Orthorhombic VHf2MoC4 from first principles

This crystal was built from VHf2NbC4 (Pmmm; itself made from HfC by substitution) by replacing Nb by Mo.

The geometry is from r2SCAN (our DFT code, 500 eV cutoff) under symmetry constraints. Single-point runs followed with the hybrid HSE06 (our DFT code). Values from PBEsol (our DFT code) and the machine-learned potential MACE-MPA-0 follow a separate relaxation.

Computing times, on virtual CPUs of a shared AMD EPYC server
Method | k-points | One run
r2SCAN (our DFT code) | 11×8×6 | 80 s on 1 CPU
r2SCAN (VASP) | 11×8×6 | not given
PBEsol (our DFT code) | 11×8×6 | 50 s on 1 CPU
mBEEF (VASP) | 11×8×6 | not given
HSE06 (our DFT code) | 9×7×5 | 48 s on 4 CPUs
HSE12s (our DFT code) | 9×7×5 | 52 s on 4 CPUs
MACE-MPA-0 | n/a | under 1 s on 1 CPU
One run is the wall time to compute the 8-atom cell from scratch, at fixed geometry with those k-points, plus any analysis of its bands, orbitals and charges, which differs between methods.

The formation energy's elemental references include diamond-cubic C. HSE06 tends to make a metal's bands too wide and its moments too large, so a GGA is often nearer to measurement. The density of states is a broadened average over interpolated bands, and can be 20% or more from the value at the Fermi level itself.

The crystal is orthorhombic, Pmmm (No. 47), with a = 3.155 Å, b = 4.432 Å, c = 6.323 Å. Its sites are C 1e (0, 1/2, 0), 2s (1/2, 0, 0.258), 1g (0, 1/2, 1/2); V 1c (0, 0, 1/2); Mo 1a (0, 0, 0); Hf 2t (1/2, 1/2, 0.252).

Property | r2SCAN | HSE06 | PBEsol | MACE-MPA-0
Formation energy (eV/atom) | −0.591 | n/a | −0.520 | −0.511
Volume per atom (Å³) | 11.05 | n/a | 10.82 | 11.16
Bulk modulus (GPa) | n/a | n/a | 282 | 287
Density of states at E_F (states/eV per atom) | 0.42 | 0.34 | 0.43 | n/a
Shear modulus (GPa) | n/a | n/a | 194 | 183
Debye temperature from elasticity (K) | n/a | n/a | 638 | 623

It has no band gap in r2SCAN, and the states at the Fermi level are mainly V d and Mo d. It has none in HSE06 or HSE12s either.

At 0 K, PBEsol finds it unstable, with imaginary vibration at the zone centre (down to 121i cm⁻¹).